Relaxed structures: CuPt4

Biaxial strain was applied to CuPt4 in the (001) plane. Positive strain is tensile. The atoms and the rest of the lattice relaxed, so that the only stress is the imposed one.

CuPt4 (I4/m), relaxed in LDA (VASP):
{"group": "I4/m", "cell": {"a": 6.063, "c": 3.855}, "sites": [["Cu", "2a", 0, 0, 0], ["Pt", "8h", 0.1049, 0.2988, 0.5]]}

CuPt4 (I4/m), relaxed in r2SCAN-L (VASP):
{"group": "I4/m", "cell": {"a": 6.183, "c": 3.924}, "sites": [["Cu", "2a", 0, 0, 0], ["Pt", "8h", 0.1057, 0.2991, 0.5]]}

CuPt4 (I4/m), -1.6% biaxial strain in the (001) plane, relaxed in r2SCAN (our DFT code):
{"group": "I4/m", "cell": {"a": 6.034, "c": 3.984}, "sites": [["Cu", "2a", 0, 0, 0], ["Pt", "8h", 0.1068, 0.2997, 0.5]]}

CuPt4 (I4/m), -1.6% biaxial strain in the (001) plane, relaxed in PBEsol (our DFT code):
{"group": "I4/m", "cell": {"a": 5.996, "c": 3.964}, "sites": [["Cu", "2a", 0, 0, 0], ["Pt", "8h", 0.1062, 0.2997, 0.5]]}

CuPt4 (I4/m), -1.6% biaxial strain in the (001) plane, relaxed in r2SCAN+SOC (our DFT code):
{"group": "I4/m", "cell": {"a": 6.037, "c": 3.974}, "sites": [["Cu", "2a", 0, 0, 0], ["Pt", "8h", 0.1064, 0.2999, 0.5]]}

CuPt4 (I4/m), -1.6% biaxial strain in the (001) plane, relaxed in HSE06 (our DFT code):
{"group": "I4/m", "cell": {"a": 6.101, "c": 3.897}, "sites": [["Cu", "2a", 0, 0, 0], ["Pt", "8h", 0.1078, 0.3005, 0.5]]}

CuPt4 (I4/m), -0.8% biaxial strain in the (001) plane, relaxed in r2SCAN (our DFT code):
{"group": "I4/m", "cell": {"a": 6.083, "c": 3.937}, "sites": [["Cu", "2a", 0, 0, 0], ["Pt", "8h", 0.1062, 0.2994, 0.5]]}

CuPt4 (I4/m), -0.8% biaxial strain in the (001) plane, relaxed in PBEsol (our DFT code):
{"group": "I4/m", "cell": {"a": 6.045, "c": 3.919}, "sites": [["Cu", "2a", 0, 0, 0], ["Pt", "8h", 0.1055, 0.2993, 0.5]]}

CuPt4 (I4/m), -0.8% biaxial strain in the (001) plane, relaxed in r2SCAN+SOC (our DFT code):
{"group": "I4/m", "cell": {"a": 6.086, "c": 3.929}, "sites": [["Cu", "2a", 0, 0, 0], ["Pt", "8h", 0.1059, 0.2996, 0.5]]}

CuPt4 (I4/m), -0.8% biaxial strain in the (001) plane, relaxed in HSE06 (our DFT code):
{"group": "I4/m", "cell": {"a": 6.15, "c": 3.841}, "sites": [["Cu", "2a", 0, 0, 0], ["Pt", "8h", 0.1079, 0.3008, 0.5]]}

CuPt4 (I4/m), +0.8% biaxial strain in the (001) plane, relaxed in r2SCAN (our DFT code):
{"group": "I4/m", "cell": {"a": 6.181, "c": 3.842}, "sites": [["Cu", "2a", 0, 0, 0], ["Pt", "8h", 0.1055, 0.299, 0.5]]}

CuPt4 (I4/m), +0.8% biaxial strain in the (001) plane, relaxed in PBEsol (our DFT code):
{"group": "I4/m", "cell": {"a": 6.143, "c": 3.827}, "sites": [["Cu", "2a", 0, 0, 0], ["Pt", "8h", 0.1045, 0.2987, 0.5]]}

CuPt4 (I4/m), +0.8% biaxial strain in the (001) plane, relaxed in r2SCAN+SOC (our DFT code):
{"group": "I4/m", "cell": {"a": 6.184, "c": 3.839}, "sites": [["Cu", "2a", 0, 0, 0], ["Pt", "8h", 0.1051, 0.2991, 0.5]]}

CuPt4 (I4/m), +0.8% biaxial strain in the (001) plane, relaxed in HSE06 (our DFT code):
{"group": "I4/m", "cell": {"a": 6.25, "c": 3.752}, "sites": [["Cu", "2a", 0, 0, 0], ["Pt", "8h", 0.1077, 0.3006, 0.5]]}

CuPt4 (I4/m), +1.6% biaxial strain in the (001) plane, relaxed in r2SCAN (our DFT code):
{"group": "I4/m", "cell": {"a": 6.23, "c": 3.795}, "sites": [["Cu", "2a", 0, 0, 0], ["Pt", "8h", 0.1055, 0.2989, 0.5]]}

CuPt4 (I4/m), +1.6% biaxial strain in the (001) plane, relaxed in PBEsol (our DFT code):
{"group": "I4/m", "cell": {"a": 6.191, "c": 3.781}, "sites": [["Cu", "2a", 0, 0, 0], ["Pt", "8h", 0.1042, 0.2985, 0.5]]}

CuPt4 (I4/m), +1.6% biaxial strain in the (001) plane, relaxed in LDA (VASP):
{"group": "I4/m", "cell": {"a": 6.16, "c": 3.762}, "sites": [["Cu", "2a", 0, 0, 0], ["Pt", "8h", 0.1041, 0.2982, 0.5]]}

CuPt4 (I4/m), +1.6% biaxial strain in the (001) plane, relaxed in r2SCAN+SOC (our DFT code):
{"group": "I4/m", "cell": {"a": 6.233, "c": 3.794}, "sites": [["Cu", "2a", 0, 0, 0], ["Pt", "8h", 0.1049, 0.2989, 0.5]]}

CuPt4 (I4/m), +1.6% biaxial strain in the (001) plane, relaxed in r2SCAN-L (VASP):
{"group": "I4/m", "cell": {"a": 6.281, "c": 3.829}, "sites": [["Cu", "2a", 0, 0, 0], ["Pt", "8h", 0.1053, 0.2987, 0.5]]}

CuPt4 (I4/m), +1.6% biaxial strain in the (001) plane, relaxed in HSE06 (our DFT code):
{"group": "I4/m", "cell": {"a": 6.299, "c": 3.708}, "sites": [["Cu", "2a", 0, 0, 0], ["Pt", "8h", 0.1076, 0.3005, 0.5]]}

CuPt4 (I4/m), +1.6% biaxial strain in the (001) plane, other dimensions held, relaxed in r2SCAN (our DFT code):
{"group": "I4/m", "cell": {"a": 6.23, "c": 3.89}, "sites": [["Cu", "2a", 0, 0, 0], ["Pt", "8h", 0.1061, 0.2996, 0.5]]}

CuPt4 (I4/m), +1.6% biaxial strain in the (001) plane, other dimensions held, relaxed in PBEsol (our DFT code):
{"group": "I4/m", "cell": {"a": 6.191, "c": 3.873}, "sites": [["Cu", "2a", 0, 0, 0], ["Pt", "8h", 0.1048, 0.2991, 0.5]]}

CuPt4 (I4/m), +1.6% biaxial strain in the (001) plane, other dimensions held, relaxed in r2SCAN+SOC (our DFT code):
{"group": "I4/m", "cell": {"a": 6.233, "c": 3.885}, "sites": [["Cu", "2a", 0, 0, 0], ["Pt", "8h", 0.1056, 0.2996, 0.5]]}

CuPt4 (I4/m), +1.6% biaxial strain in the (001) plane, other dimensions held, relaxed in HSE06 (our DFT code):
{"group": "I4/m", "cell": {"a": 6.299, "c": 3.795}, "sites": [["Cu", "2a", 0, 0, 0], ["Pt", "8h", 0.1086, 0.3015, 0.5]]}
